Relaxed structures: Hf4AuZnC2

In Hf4AuZnC2, every Zn atom was replaced by Cu, Cd or Hg. Each began in the structure of Hf4AuZnC2, and the atoms and the lattice relaxed within its symmetry.

Hf4AuZnC2 (P-6m2), relaxed in PBEsol (VASP):
{"group": "P-6m2", "cell": {"a": 3.239, "c": 14.017}, "sites": [["Au", "1e", "2/3", "1/3", 0], ["C", "2h", "1/3", "2/3", 0.2496], ["Hf", "2g", 0, 0, 0.1584], ["Hf", "2i", "2/3", "1/3", 0.3386], ["Zn", "1b", 0, 0, 0.5]]}

Hf4AuZnC2 (P-6m2), relaxed in TM (VASP):
{"group": "P-6m2", "cell": {"a": 3.237, "c": 14.081}, "sites": [["Au", "1e", "2/3", "1/3", 0], ["C", "2h", "1/3", "2/3", 0.2502], ["Hf", "2g", 0, 0, 0.1592], ["Hf", "2i", "2/3", "1/3", 0.3393], ["Zn", "1b", 0, 0, 0.5]]}

Hf4AuCuC2 (P-6m2), relaxed in PBEsol (VASP):
{"group": "P-6m2", "cell": {"a": 3.238, "c": 13.607}, "sites": [["Au", "1e", "2/3", "1/3", 0], ["C", "2h", "1/3", "2/3", 0.2559], ["Cu", "1b", 0, 0, 0.5], ["Hf", "2g", 0, 0, 0.1627], ["Hf", "2i", "2/3", "1/3", 0.3511]]}

Hf4AuCuC2 (P-6m2), relaxed in TM (VASP):
{"group": "P-6m2", "cell": {"a": 3.236, "c": 13.709}, "sites": [["Au", "1e", "2/3", "1/3", 0], ["C", "2h", "1/3", "2/3", 0.2559], ["Cu", "1b", 0, 0, 0.5], ["Hf", "2g", 0, 0, 0.1633], ["Hf", "2i", "2/3", "1/3", 0.3508]]}

Hf4AuCdC2 (P-6m2), relaxed in PBEsol (VASP):
{"group": "P-6m2", "cell": {"a": 3.25, "c": 14.436}, "sites": [["Au", "1e", "2/3", "1/3", 0], ["C", "2h", "1/3", "2/3", 0.2422], ["Cd", "1b", 0, 0, 0.5], ["Hf", "2g", 0, 0, 0.1536], ["Hf", "2i", "2/3", "1/3", 0.3272]]}

Hf4AuCdC2 (P-6m2), relaxed in TM (VASP):
{"group": "P-6m2", "cell": {"a": 3.25, "c": 14.522}, "sites": [["Au", "1e", "2/3", "1/3", 0], ["C", "2h", "1/3", "2/3", 0.2423], ["Cd", "1b", 0, 0, 0.5], ["Hf", "2g", 0, 0, 0.1541], ["Hf", "2i", "2/3", "1/3", 0.3271]]}

Hf4AuHgC2 (P-6m2), relaxed in PBEsol (VASP):
{"group": "P-6m2", "cell": {"a": 3.258, "c": 14.242}, "sites": [["Au", "1e", "2/3", "1/3", 0], ["C", "2h", "1/3", "2/3", 0.2449], ["Hf", "2g", 0, 0, 0.155], ["Hf", "2i", "2/3", "1/3", 0.3311], ["Hg", "1b", 0, 0, 0.5]]}

Hf4AuHgC2 (P-6m2), relaxed in TM (VASP):
{"group": "P-6m2", "cell": {"a": 3.257, "c": 14.334}, "sites": [["Au", "1e", "2/3", "1/3", 0], ["C", "2h", "1/3", "2/3", 0.245], ["Hf", "2g", 0, 0, 0.1556], ["Hf", "2i", "2/3", "1/3", 0.3309], ["Hg", "1b", 0, 0, 0.5]]}

Hf4AuCdC2 (P-6m2), held on the lattice of Hf4AuZnC2, relaxed in r2SCAN (VASP):
{"group": "P-6m2", "cell": {"a": 3.266, "c": 14.067}, "sites": [["Au", "1e", "2/3", "1/3", 0], ["C", "2h", "1/3", "2/3", 0.2433], ["Cd", "1b", 0, 0, 0.5], ["Hf", "2g", 0, 0, 0.1528], ["Hf", "2i", "2/3", "1/3", 0.3294]]}

Hf4AuCdC2 (P-6m2), held on the lattice of Hf4AuZnC2, relaxed in PBEsol (VASP):
{"group": "P-6m2", "cell": {"a": 3.239, "c": 14.017}, "sites": [["Au", "1e", "2/3", "1/3", 0], ["C", "2h", "1/3", "2/3", 0.2435], ["Cd", "1b", 0, 0, 0.5], ["Hf", "2g", 0, 0, 0.1532], ["Hf", "2i", "2/3", "1/3", 0.3299]]}

Hf4AuCdC2 (P-6m2), held on the lattice of Hf4AuZnC2, relaxed in TM (VASP):
{"group": "P-6m2", "cell": {"a": 3.237, "c": 14.084}, "sites": [["Au", "1e", "2/3", "1/3", 0], ["C", "2h", "1/3", "2/3", 0.2435], ["Cd", "1b", 0, 0, 0.5], ["Hf", "2g", 0, 0, 0.1537], ["Hf", "2i", "2/3", "1/3", 0.3299]]}
